Relaxed structures: Ba4PdSeI2

One point defect at a time was put into Ba4PdSeI2: Se-on-I antisite (site 1 of 2); Ba vacancy (next to 3 I, 1 Pd and 2 Se); Pd interstitial. The perfect cell has 32 atoms. Its lattice was held, and the atoms relaxed.

Ba4PdSeI2 (P2/m), relaxed in r2SCAN:
{"group": "P2/m", "cell": {"a": 8.287, "b": 4.675, "c": 8.767, "beta": 106.05}, "sites": [["Ba", "2m", 0.2472, 0, 0.7986], ["Ba", "2n", 0.2323, 0.5, 0.2095], ["I", "1f", 0, 0.5, 0.5], ["I", "1g", 0.5, 0, 0.5], ["Pd", "1a", 0, 0, 0], ["Se", "1e", 0.5, 0.5, 0]]}

Ba4PdSeI2 (P2/m), relaxed in PBEsol:
{"group": "P2/m", "cell": {"a": 8.143, "b": 4.562, "c": 8.541, "beta": 106.74}, "sites": [["Ba", "2m", 0.2527, 0, 0.7898], ["Ba", "2n", 0.2328, 0.5, 0.2115], ["I", "1f", 0, 0.5, 0.5], ["I", "1g", 0.5, 0, 0.5], ["Pd", "1a", 0, 0, 0], ["Se", "1e", 0.5, 0.5, 0]]}

A neutral Se-on-I antisite (site 1 of 2) in Ba4PdSeI2 (P2/m), 32-atom cell, relaxed in r2SCAN:
{"group": "C2/m", "cell": {"a": 16.575, "b": 18.7, "c": 10.265, "beta": 124.83}, "sites": [["Ba", "4i", 0.2378, 0.5, 0.2106], ["Ba", "4i", 0.2469, 0.5, 0.7707], ["Ba", "8j", 0.0224, 0.3815, 0.7795], ["Ba", "8j", 0.0279, 0.1249, 0.8051], ["Ba", "8j", 0.2368, 0.2532, 0.2057], ["I", "2c", 0, 0, 0.5], ["I", "4h", 0, 0.2464, 0.5], ["I", "8j", 0.2458, 0.1264, 0.4968], ["Pd", "8j", 0.2489, 0.3759, 0.9969], ["Se", "2a", 0, 0, 0], ["Se", "2b", 0, 0.5, 0], ["Se", "2d", 0, 0.5, 0.5], ["Se", "4g", 0, 0.2538, 0]]}

A neutral Se-on-I antisite (site 1 of 2) in Ba4PdSeI2 (P2/m), 32-atom cell, relaxed in PBEsol:
{"group": "C2/m", "cell": {"a": 16.286, "b": 18.247, "c": 9.959, "beta": 124.79}, "sites": [["Ba", "4i", 0.239, 0.5, 0.213], ["Ba", "4i", 0.2473, 0.5, 0.7716], ["Ba", "8j", 0.0174, 0.3811, 0.7741], ["Ba", "8j", 0.0214, 0.1253, 0.7964], ["Ba", "8j", 0.2376, 0.2525, 0.2084], ["I", "2c", 0, 0, 0.5], ["I", "4h", 0, 0.247, 0.5], ["I", "8j", 0.2468, 0.1263, 0.4972], ["Pd", "8j", 0.2496, 0.3755, 0.9987], ["Se", "2a", 0, 0, 0], ["Se", "2b", 0, 0.5, 0], ["Se", "2d", 0, 0.5, 0.5], ["Se", "4g", 0, 0.2542, 0]]}

A neutral Ba vacancy (next to 3 I, 1 Pd and 2 Se) in Ba4PdSeI2 (P2/m), 32-atom cell, relaxed in r2SCAN:
31
Lattice="5.853 0 8.4329 -8.2873 9.3499 -0.0103 -8.2873 -9.3499 -0.0103" pbc="T T T"
Se -4.057 -2.471 0.119
Pd -8.478 0 0.13
Se -4.057 2.471 0.119
Ba -2.567 0 1.631
Ba -10.771 -4.608 1.695
Ba -6.831 -2.254 1.689
Ba -10.94 0 1.741
Ba -6.831 2.254 1.689
Ba -10.771 4.608 1.695
Ba -6.874 -6.991 1.779
Ba -6.874 6.991 1.779
I -13.584 0 4.131
I -5.388 -4.627 4.207
I -1.266 -2.381 4.157
I -9.463 -2.322 4.221
I -5.381 0 4.22
I -9.463 2.322 4.221
I -1.266 2.381 4.157
I -5.388 4.627 4.207
Ba -3.925 -7.01 6.616
Ba -3.925 7.01 6.616
Ba 0.126 -4.606 6.741
Ba -3.809 -2.277 6.663
Ba -8.238 0 6.748
Ba -3.809 2.277 6.663
Ba 0.126 4.606 6.741
Pd -2.405 -4.643 8.393
Se -6.589 -2.336 8.392
Pd 5.828 0 8.428
Se -6.589 2.336 8.392
Pd -2.405 4.643 8.393

A neutral Ba vacancy (next to 3 I, 1 Pd and 2 Se) in Ba4PdSeI2 (P2/m), 32-atom cell, relaxed in PBEsol:
31
Lattice="5.7117 0 8.1585 -8.1429 9.1237 0.0287 -8.1429 -9.1237 0.0287" pbc="T T T"
Se -3.997 -2.394 0.103
Se -3.997 2.394 0.103
Pd -8.342 0 0.179
Ba -2.56 0 1.639
Ba -6.718 -2.202 1.679
Ba -6.718 2.202 1.679
Ba -6.753 -6.827 1.769
Ba -10.628 -4.503 1.75
Ba -10.781 0 1.794
Ba -10.628 4.503 1.75
Ba -6.753 6.827 1.769
I -5.307 -4.508 4.099
I -9.315 -2.271 4.14
I -1.238 -2.28 4.065
I -13.413 0 4.099
I -5.303 0 4.117
I -9.315 2.271 4.14
I -1.238 2.28 4.065
I -5.307 4.508 4.099
Ba -3.881 -6.841 6.421
Ba -3.881 6.841 6.421
Ba 0.125 -4.509 6.487
Ba -3.785 -2.222 6.472
Ba -8.07 0 6.531
Ba -3.785 2.222 6.472
Ba 0.125 4.509 6.487
Pd 5.687 0 8.146
Pd -2.406 -4.54 8.158
Se -6.513 -2.289 8.181
Se -6.513 2.289 8.181
Pd -2.406 4.54 8.158

A neutral Pd interstitial in Ba4PdSeI2 (P2/m), 32-atom cell, relaxed in r2SCAN:
33
Lattice="5.853 0 8.4329 -8.2873 9.3499 -0.0103 -8.2873 -9.3499 -0.0103" pbc="T T T"
Pd -8.36 -4.897 0.039
Pd -8.36 0.364 0.039
Se -12.507 2.406 0.037
Se -4.22 2.411 0.048
Pd -8.368 4.768 0.045
Pd -8.389 -2.267 0.062
Pd -0.081 0.049 0.055
Se -4.14 -2.267 0.151
Ba -10.817 -4.5 1.651
Ba -10.817 -0.033 1.651
Ba -2.585 0.131 1.748
Ba -10.873 4.685 1.737
Ba -6.917 -7.043 1.833
Ba -6.917 2.51 1.833
Ba -6.954 7.083 1.796
Ba -6.66 -2.267 2.183
I -1.336 -2.267 4.203
I -5.44 -4.833 4.259
I -9.542 -2.267 4.323
I 2.849 -0.012 4.27
I -5.44 0.3 4.259
I -9.582 2.407 4.253
I -1.295 2.409 4.263
I -5.438 4.829 4.259
Ba -4.221 -2.267 6.334
Ba -3.958 -7.042 6.684
Ba -3.958 2.508 6.684
Ba -3.927 7.083 6.725
Ba -8.298 0.131 6.773
Ba -0.01 4.685 6.783
Ba -0.057 -4.508 6.866
Ba -0.057 -0.025 6.866
Se -6.746 -2.267 8.365

A neutral Pd interstitial in Ba4PdSeI2 (P2/m), 32-atom cell, relaxed in PBEsol:
33
Lattice="5.7117 0 8.1585 -8.1429 9.1237 0.0287 -8.1429 -9.1237 0.0287" pbc="T T T"
Pd -8.198 -4.816 0.056
Se -4.097 -2.212 0.147
Pd -0.083 0.027 0.057
Pd -8.198 0.393 0.056
Se -12.282 2.344 0.094
Se -4.139 2.356 0.066
Pd -8.226 4.673 0.086
Pd -8.324 -2.212 0.169
Ba -10.664 -4.39 1.7
Ba -10.664 -0.034 1.7
Ba -6.805 -6.901 1.814
Ba -2.64 0.105 1.801
Ba -6.805 2.478 1.814
Ba -10.783 4.595 1.83
Ba -6.835 6.912 1.786
Ba -6.538 -2.212 2.215
I -1.3 -2.212 4.117
I 2.783 -0.017 4.126
I -1.289 2.354 4.138
I -5.367 -4.766 4.161
I -9.426 -2.212 4.222
I -5.367 0.342 4.161
I -9.432 2.346 4.167
I -5.36 4.717 4.154
Ba -4.188 -2.212 6.109
Ba -3.915 -6.906 6.495
Ba -8.097 0.11 6.523
Ba -3.915 2.482 6.495
Ba 0.046 4.591 6.495
Ba -3.898 6.912 6.536
Ba -0.045 -4.414 6.614
Ba -0.045 -0.009 6.614
Se -6.649 -2.212 8.165
